Relaxed structures: BaMnAs

In BaMnAs, every Ba atom was replaced by Na, K or Cs. Each began in the structure of BaMnAs, and the atoms and the lattice relaxed within its symmetry.

BaMnAs (P4/nmm), spin-polarized, relaxed in rev-vdW-DF2 (VASP):
{"group": "P4/nmm", "origin": 2, "cell": {"a": 3.928, "c": 10.219}, "sites": [["As", "2c", 0.25, 0.25, 0.1396], ["Ba", "2c", 0.25, 0.25, 0.7014], ["Mn", "2a", 0.25, 0.75, 0]]}

NaMnAs (P4/nmm), spin-polarized, not the ground state, relaxed in rev-vdW-DF2 (VASP):
{"group": "P4/nmm", "origin": 2, "cell": {"a": 3.826, "c": 7.253}, "sites": [["As", "2c", 0.25, 0.25, 0.2034], ["Mn", "2a", 0.25, 0.75, 0], ["Na", "2c", 0.25, 0.25, 0.6447]]}

KMnAs (P4/nmm), spin-polarized, not the ground state, relaxed in rev-vdW-DF2 (VASP):
{"group": "P4/nmm", "origin": 2, "cell": {"a": 3.839, "c": 10.603}, "sites": [["As", "2c", 0.25, 0.25, 0.1351], ["K", "2c", 0.25, 0.25, 0.6927], ["Mn", "2a", 0.25, 0.75, 0]]}

KMnAs (P4/nmm), held on the lattice of BaMnAs, spin-polarized, relaxed in rev-vdW-DF2 (VASP):
{"group": "P4/nmm", "origin": 2, "cell": {"a": 3.928, "c": 10.22}, "sites": [["As", "2c", 0.25, 0.25, 0.136], ["K", "2c", 0.25, 0.25, 0.6902], ["Mn", "2a", 0.25, 0.75, 0]]}
